Relaxed structures: TiV4Pt5

Films of TiV4Pt5 with (110) faces were cut to different thicknesses. Each has the bulk's composition, and bare surfaces. The in-plane lattice was held at the bulk's, and all atoms relaxed.

The (110) surface of TiV4Pt5 (P4/mmm), 3.8 Å film, relaxed in r2SCAN:
20
Lattice="19.4591 0 0 0 3.8237 0 0 0 14.9015" pbc="T T F"
Ti 0 1.912 6.253
Pt 1.694 0 6.514
Pt 5.784 0 6.548
Pt 9.73 0 6.545
Pt 13.675 0 6.548
Pt 17.765 0 6.514
V 3.794 1.912 6.716
V 7.751 1.912 6.684
V 11.708 1.912 6.684
V 15.665 1.912 6.716
V 3.794 0 8.185
V 7.751 0 8.218
V 11.708 0 8.218
V 15.665 0 8.185
Pt 1.694 1.912 8.387
Pt 5.784 1.912 8.353
Pt 9.73 1.912 8.357
Pt 13.675 1.912 8.353
Pt 17.765 1.912 8.387
Ti 0 0 8.649

The (110) surface of TiV4Pt5 (P4/mmm), 3.8 Å film, relaxed in PBEsol:
20
Lattice="19.3441 0 0 0 3.8031 0 0 0 14.9015" pbc="T T F"
Ti 0 1.902 6.306
Pt 1.751 0 6.531
Pt 17.593 0 6.531
Pt 5.76 0 6.556
Pt 9.672 0 6.554
Pt 13.584 0 6.556
V 3.796 1.902 6.709
V 7.711 1.902 6.686
V 11.633 1.902 6.686
V 15.548 1.902 6.709
V 3.796 0 8.193
V 7.711 0 8.216
V 11.633 0 8.216
V 15.548 0 8.193
Pt 5.76 1.902 8.346
Pt 9.672 1.902 8.348
Pt 13.584 1.902 8.346
Pt 1.751 1.902 8.37
Pt 17.593 1.902 8.37
Ti 0 0 8.595

The (110) surface of TiV4Pt5 (P4/mmm), 5.7 Å film, spin-polarized, relaxed in r2SCAN:
30
Lattice="19.4591 0 0 0 3.8237 0 0 0 16.8031" pbc="T T F"
Ti 0 1.912 6.175
V 3.904 1.912 6.381
V 7.794 1.912 6.39
V 11.665 1.912 6.39
V 15.555 1.912 6.381
Pt 1.814 0 6.475
Pt 5.793 0 6.505
Pt 9.73 0 6.499
Pt 13.666 0 6.505
Pt 17.645 0 6.475
Ti 0 0 8.402
V 3.884 0 8.402
V 7.785 0 8.402
V 11.674 0 8.402
V 15.575 0 8.402
Pt 2.1 1.912 8.402
Pt 5.909 1.912 8.402
Pt 9.73 1.912 8.402
Pt 13.55 1.912 8.402
Pt 17.359 1.912 8.402
Pt 1.814 0 10.328
Pt 5.793 0 10.299
Pt 9.73 0 10.304
Pt 13.666 0 10.299
Pt 17.645 0 10.328
V 3.904 1.912 10.422
V 7.794 1.912 10.413
V 11.665 1.912 10.413
V 15.555 1.912 10.422
Ti 0 1.912 10.628

The (110) surface of TiV4Pt5 (P4/mmm), 5.7 Å film, spin-polarized, relaxed in PBEsol:
30
Lattice="19.3441 0 0 0 3.8031 0 0 0 16.8031" pbc="T T F"
Ti 0 1.902 6.238
Pt 1.917 0 6.51
Pt 17.427 0 6.51
Pt 5.764 0 6.571
Pt 9.672 0 6.571
Pt 13.58 0 6.571
V 3.82 1.902 6.629
V 15.524 1.902 6.629
V 7.722 1.902 6.66
V 11.622 1.902 6.66
Ti 0 0 8.402
V 3.842 0 8.402
V 7.724 0 8.402
V 11.62 0 8.402
V 15.502 0 8.402
Pt 1.908 1.902 8.402
Pt 5.774 1.902 8.402
Pt 9.672 1.902 8.402
Pt 13.57 1.902 8.402
Pt 17.436 1.902 8.402
V 7.722 1.902 10.143
V 11.622 1.902 10.143
Pt 5.764 0 10.233
Pt 9.672 0 10.232
Pt 13.58 0 10.233
V 3.82 1.902 10.174
V 15.524 1.902 10.174
Pt 1.917 0 10.293
Pt 17.427 0 10.293
Ti 0 1.902 10.565
